Relaxed structures from a DFT study of Ta on Al's site in Al2O3 (R-3c)

They can include metastable forms, forms that only their symmetry keeps from distorting, and reference structures, such as a clean host or a free molecule. Many lattices were held, and may come from another functional.

A supercell with the defect (31 Al, 48 O and 1 Ta atoms, charge +2), relaxed in r2SCAN:
80
Lattice="-4.7539 -8.2341 0 -9.5079 0 0 -4.7539 -2.7447 -8.6536" pbc="T T T"
Al -9.541 -8.169 -8.464
Al -7.171 -4.178 -8.464
Al -11.811 -4.121 -8.464
Al -14.262 -8.234 -8.415
O -13.348 -9.606 -7.569
O -8.58 -9.532 -7.591
O -11.161 -8.368 -7.561
O -15.907 -8.337 -7.569
O -13.53 -6.755 -7.569
O -8.785 -6.744 -7.582
O -10.957 -5.488 -7.582
O -6.187 -5.481 -7.561
O -13.47 -4.272 -7.591
O -8.782 -4.234 -7.581
O -6.472 -2.661 -7.591
O -11.175 -2.616 -7.561
Ta -4.754 -2.746 -6.772
Al -7.152 -6.853 -6.733
Al -11.867 -6.848 -6.733
Al -9.505 -2.767 -6.733
Al -16.532 -9.548 -6.222
Al -11.988 -9.543 -6.221
Al -14.265 -5.612 -6.221
Al -9.508 -5.489 -6.248
O -14.949 -9.719 -5.392
O -10.286 -9.711 -5.378
O -12.634 -8.089 -5.393
O -7.871 -8.135 -5.415
O -15.203 -6.898 -5.392
O -10.433 -6.862 -5.413
O -12.616 -5.587 -5.414
O -7.856 -5.606 -5.413
O -5.465 -4.055 -5.381
O -10.235 -4.002 -5.414
O -12.774 -2.705 -5.38
O -8.037 -2.749 -5.415
Al -14.262 -8.234 -4.527
Al -9.506 -8.199 -4.545
Al -11.856 -4.136 -4.545
Al -7.162 -4.133 -4.545
Al -11.887 -6.86 -4.078
Al -7.131 -6.865 -4.077
Al -9.505 -2.743 -4.077
Al -4.754 -2.744 -3.957
O -10.963 -8.231 -3.243
O -6.209 -8.236 -3.235
O -13.535 -6.972 -3.235
O -8.776 -6.971 -3.245
O -11.158 -5.38 -3.245
O -6.406 -5.378 -3.243
O -8.59 -4.115 -3.246
O -3.828 -4.123 -3.244
O -11.154 -2.857 -3.242
O -6.411 -2.858 -3.243
O -8.779 -1.258 -3.235
O -4.022 -1.252 -3.243
Al -9.508 -5.489 -2.412
Al -4.757 -5.5 -2.415
Al -7.138 -1.364 -2.416
Al -2.366 -1.37 -2.415
Al -14.262 -8.234 -1.918
Al -9.501 -8.229 -1.923
Al -11.884 -4.125 -1.923
Al -7.138 -4.114 -1.923
O -7.855 -8.354 -1.084
O -12.614 -8.337 -1.058
O -10.219 -6.751 -1.084
O -5.491 -6.758 -1.058
O -12.813 -5.489 -1.084
O -8.061 -5.475 -1.084
O -10.244 -4.245 -1.084
O -5.487 -4.221 -1.093
O -7.855 -2.628 -1.085
O -3.109 -2.644 -1.092
O -10.418 -1.376 -1.057
O -5.664 -1.372 -1.093
Al -11.847 -6.839 -0.28
Al -7.17 -6.841 -0.28
Al -9.507 -2.789 -0.28
Al -4.754 -2.745 -0.243

A supercell with the defect (63 Al, 96 O and 1 Ta atoms, charge +2), relaxed in r2SCAN:
160
Lattice="9.5079 -5.4894 -4.3268 0 10.9788 -4.3268 9.5079 5.4894 4.3268" pbc="T T T"
Ta 9.508 5.489 -6.768
Al 9.507 2.623 -6.228
Al 7.026 6.923 -6.228
Al 11.991 6.921 -6.228
O 11.152 0.119 -5.412
O 8.572 1.344 -5.397
O 6.41 2.635 -5.411
O 11.15 2.647 -5.416
O 8.797 4.182 -5.379
O 13.528 4.233 -5.411
O 6.225 5.488 -5.416
O 10.996 5.527 -5.38
O 4.034 6.75 -5.412
O 8.731 6.759 -5.379
O 13.566 6.752 -5.397
O 11.148 8.333 -5.416
O 6.386 8.372 -5.397
O 8.585 9.599 -5.411
O 13.337 9.599 -5.412
Al 9.513 0.003 -4.555
Al 4.754 8.229 -4.555
Al 14.257 8.237 -4.555
Al 7.096 4.102 -4.533
Al 11.915 4.094 -4.533
Al 9.513 8.271 -4.533
Al 9.472 -2.676 -4.143
Al 7.124 1.364 -4.078
Al 11.886 1.364 -4.085
Al 4.746 5.492 -4.085
Al 14.273 5.487 -4.078
Al 16.598 9.541 -4.143
Al 2.454 9.604 -4.143
Al 7.127 9.617 -4.078
Al 11.891 9.611 -4.085
Al 9.508 5.489 -3.946
O 10.433 -4.042 -3.265
O 10.231 -1.26 -3.251
O 3.301 8.237 -3.251
O 0.791 9.454 -3.265
O 14.991 9.491 -3.251
O 17.3 11.056 -3.265
O 7.854 -2.881 -3.235
O 5.485 -1.262 -3.247
O 8.054 -0.004 -3.243
O 12.805 0 -3.248
O 5.481 1.263 -3.247
O 10.235 1.262 -3.248
O 14.988 1.26 -3.244
O 3.105 2.858 -3.244
O 7.857 2.856 -3.244
O 12.61 2.851 -3.244
O 5.673 4.122 -3.244
O 10.434 4.11 -3.239
O 15.182 4.115 -3.247
O 3.105 5.379 -3.248
O 7.851 5.377 -3.239
O 12.614 5.377 -3.244
O 5.483 6.973 -3.248
O 10.24 6.98 -3.239
O 14.992 6.977 -3.244
O 8.052 8.236 -3.244
O 12.805 8.233 -3.248
O 17.584 8.242 -3.235
O 5.478 9.495 -3.243
O 10.241 9.494 -3.244
O 3.086 11.107 -3.235
O 7.861 11.09 -3.248
O 12.613 11.089 -3.248
O 10.43 12.35 -3.244
Al 7.13 -1.355 -2.402
Al 11.88 -1.354 -2.409
Al 4.753 2.748 -2.408
Al 9.504 2.732 -2.391
Al 14.259 2.742 -2.408
Al 2.395 6.857 -2.409
Al 7.122 6.871 -2.391
Al 11.898 6.865 -2.391
Al 16.624 6.852 -2.402
Al 4.769 10.97 -2.402
Al 9.511 10.977 -2.408
Al 14.249 10.966 -2.409
Al 4.766 0.003 -1.936
Al 9.505 0.001 -1.917
Al 14.255 -0.002 -1.93
Al 2.379 4.123 -1.93
Al 7.128 4.115 -1.902
Al 11.888 4.115 -1.902
Al 16.63 4.126 -1.936
Al 4.757 8.236 -1.917
Al 9.507 8.238 -1.902
Al 14.262 8.231 -1.917
Al 7.127 12.339 -1.936
Al 11.89 12.346 -1.93
O 3.843 -1.369 -1.087
O 1.645 -0.099 -1.059
O 6.407 -0.107 -1.084
O 11.155 -0.118 -1.084
O 15.911 -0.12 -1.086
O 4.042 1.485 -1.089
O 8.781 1.483 -1.081
O 13.535 1.482 -1.082
O 18.279 1.474 -1.059
O 1.449 2.749 -1.086
O 6.212 2.746 -1.079
O 10.963 2.743 -1.079
O 15.709 2.758 -1.089
O 4.024 4.005 -1.082
O 8.782 4.007 -1.082
O 13.532 4.007 -1.079
O 18.279 4.013 -1.087
O 6.402 5.602 -1.079
O 11.154 5.602 -1.082
O 15.905 5.602 -1.084
O 3.829 6.867 -1.084
O 8.587 6.859 -1.082
O 13.341 6.863 -1.081
O 6.402 8.122 -1.081
O 11.159 8.123 -1.079
O 8.78 9.715 -1.079
O 13.54 9.719 -1.084
O 6.212 10.973 -1.084
O 10.965 10.981 -1.082
O 8.773 12.225 -1.089
O 6.401 13.824 -1.087
O 11.164 13.839 -1.086
O 8.599 15.093 -1.059
Al 2.42 1.4 -0.286
Al 16.594 1.396 -0.286
Al 9.51 13.672 -0.286
Al 7.133 1.372 -0.244
Al 11.884 1.37 -0.244
Al 4.752 5.492 -0.244
Al 9.508 5.489 -0.24
Al 14.26 5.491 -0.244
Al 7.13 9.604 -0.244
Al 11.888 9.607 -0.244
Al 9.51 2.742 0.243
Al 4.772 2.753 0.236
Al 14.246 2.756 0.236
Al 7.127 6.861 0.243
Al 11.886 6.865 0.243
Al 9.506 10.959 0.236
O 5.673 1.37 1.08
O 15.176 1.375 1.08
O 3.11 2.638 1.08
O 7.861 2.634 1.084
O 12.612 2.632 1.081
O 5.482 4.23 1.081
O 10.234 4.23 1.087
O 8.054 5.49 1.087
O 12.804 5.491 1.084
O 10.236 6.748 1.087
O 7.858 8.343 1.084
O 10.43 9.606 1.08
O 7.858 10.87 1.08
O 10.237 12.456 1.08
Al 7.129 4.117 1.897
Al 11.885 4.115 1.897
Al 9.509 8.235 1.897
Al 9.508 5.489 2.39

A supercell with the defect (31 Al, 48 O and 1 Ta atoms, charge +2), relaxed in HSE06:
80
Lattice="-4.7509 -8.2288 0 -9.5018 0 0 -4.7509 -2.7429 -8.6486" pbc="T T T"
Al -9.536 -8.164 -8.459
Al -7.166 -4.176 -8.459
Al -11.803 -4.118 -8.459
Al -14.253 -8.229 -8.409
O -13.339 -9.601 -7.565
O -8.579 -9.531 -7.586
O -11.155 -8.362 -7.557
O -15.898 -8.333 -7.565
O -13.522 -6.75 -7.565
O -8.78 -6.74 -7.578
O -10.95 -5.484 -7.578
O -6.183 -5.479 -7.558
O -13.464 -4.263 -7.585
O -8.776 -4.231 -7.577
O -6.462 -2.661 -7.586
O -11.167 -2.613 -7.558
Ta -4.751 -2.745 -6.764
Al -11.859 -6.843 -6.731
Al -7.148 -6.849 -6.731
Al -9.498 -2.766 -6.731
Al -16.52 -9.542 -6.218
Al -11.981 -9.536 -6.217
Al -14.257 -5.61 -6.217
Al -9.502 -5.486 -6.244
O -14.939 -9.713 -5.389
O -10.278 -9.707 -5.378
O -12.627 -8.083 -5.39
O -7.866 -8.13 -5.413
O -15.193 -6.894 -5.389
O -10.427 -6.857 -5.411
O -12.608 -5.584 -5.412
O -7.851 -5.603 -5.411
O -10.228 -4 -5.412
O -5.46 -4.05 -5.381
O -12.768 -2.704 -5.38
O -8.032 -2.748 -5.412
Al -14.253 -8.229 -4.526
Al -9.5 -8.194 -4.544
Al -11.849 -4.134 -4.544
Al -7.158 -4.13 -4.544
Al -11.88 -6.855 -4.075
Al -7.127 -6.861 -4.075
Al -9.499 -2.742 -4.075
Al -4.751 -2.742 -3.95
O -10.956 -8.226 -3.242
O -6.205 -8.23 -3.234
O -13.527 -6.968 -3.233
O -8.771 -6.967 -3.244
O -11.151 -5.376 -3.244
O -6.403 -5.374 -3.242
O -8.584 -4.112 -3.244
O -3.825 -4.121 -3.242
O -11.147 -2.856 -3.242
O -6.407 -2.856 -3.241
O -8.774 -1.257 -3.234
O -4.02 -1.251 -3.242
Al -9.502 -5.486 -2.412
Al -4.755 -5.497 -2.416
Al -7.134 -1.363 -2.416
Al -2.364 -1.369 -2.415
Al -14.253 -8.229 -1.916
Al -9.495 -8.224 -1.921
Al -11.877 -4.123 -1.921
Al -7.134 -4.111 -1.921
O -12.605 -8.331 -1.059
O -7.85 -8.349 -1.084
O -5.488 -6.753 -1.059
O -10.212 -6.747 -1.084
O -12.806 -5.486 -1.084
O -8.056 -5.471 -1.084
O -10.237 -4.243 -1.084
O -5.484 -4.219 -1.093
O -7.85 -2.626 -1.085
O -3.108 -2.642 -1.093
O -10.412 -1.376 -1.058
O -5.661 -1.371 -1.093
Al -11.84 -6.835 -0.282
Al -7.165 -6.836 -0.282
Al -9.501 -2.788 -0.282
Al -4.751 -2.744 -0.244

A supercell with the defect (31 Al, 48 O and 1 Ta atoms, charge +2), relaxed in PBEsol:
80
Lattice="-4.7727 -8.2666 0 -9.5455 0 0 -4.7727 -2.7555 -8.6721" pbc="T T T"
Al -9.58 -8.203 -8.479
Al -7.197 -4.195 -8.479
Al -11.858 -4.136 -8.479
Al -14.319 -8.267 -8.43
O -13.398 -9.645 -7.587
O -8.617 -9.576 -7.605
O -15.973 -8.373 -7.587
O -11.207 -8.402 -7.578
O -13.585 -6.778 -7.587
O -8.821 -6.77 -7.598
O -10.999 -5.509 -7.599
O -6.209 -5.503 -7.578
O -13.526 -4.284 -7.604
O -8.816 -4.252 -7.598
O -6.493 -2.67 -7.605
O -11.22 -2.624 -7.579
Al -11.915 -6.875 -6.752
Al -7.18 -6.881 -6.752
Al -9.542 -2.777 -6.752
Ta -4.773 -2.758 -6.782
Al -9.546 -5.511 -6.259
Al -16.6 -9.589 -6.233
Al -12.032 -9.582 -6.233
Al -14.323 -5.631 -6.232
O -15.006 -9.76 -5.405
O -10.324 -9.753 -5.39
O -7.902 -8.166 -5.429
O -12.684 -8.118 -5.406
O -15.266 -6.926 -5.405
O -10.476 -6.889 -5.425
O -12.665 -5.61 -5.427
O -7.886 -5.631 -5.426
O -5.485 -4.067 -5.393
O -10.274 -4.016 -5.427
O -8.069 -2.761 -5.428
O -12.828 -2.716 -5.391
Al -9.543 -8.232 -4.559
Al -11.904 -4.152 -4.558
Al -7.19 -4.149 -4.558
Al -14.318 -8.267 -4.541
Al -11.935 -6.886 -4.084
Al -7.16 -6.892 -4.084
Al -9.542 -2.754 -4.084
Al -4.773 -2.754 -3.963
O -11.004 -8.263 -3.251
O -8.812 -7 -3.252
O -11.203 -5.4 -3.252
O -6.434 -5.397 -3.251
O -8.622 -4.131 -3.253
O -3.841 -4.141 -3.252
O -6.438 -2.87 -3.251
O -4.038 -1.254 -3.252
O -6.231 -8.268 -3.243
O -13.59 -7.002 -3.243
O -11.199 -2.871 -3.25
O -8.815 -1.261 -3.243
Al -9.545 -5.511 -2.421
Al -4.778 -5.522 -2.424
Al -7.166 -1.369 -2.425
Al -2.374 -1.377 -2.424
Al -14.318 -8.266 -1.919
Al -9.538 -8.262 -1.925
Al -11.932 -4.143 -1.924
Al -7.167 -4.129 -1.925
O -12.662 -8.371 -1.061
O -7.883 -8.39 -1.086
O -10.257 -6.777 -1.087
O -5.512 -6.783 -1.062
O -12.868 -5.512 -1.086
O -8.095 -5.495 -1.086
O -10.285 -4.265 -1.087
O -5.508 -4.24 -1.097
O -3.121 -2.653 -1.097
O -7.886 -2.635 -1.087
O -10.461 -1.382 -1.06
O -5.688 -1.378 -1.097
Al -11.894 -6.867 -0.285
Al -7.198 -6.867 -0.284
Al -9.545 -2.801 -0.285
Al -4.773 -2.756 -0.248
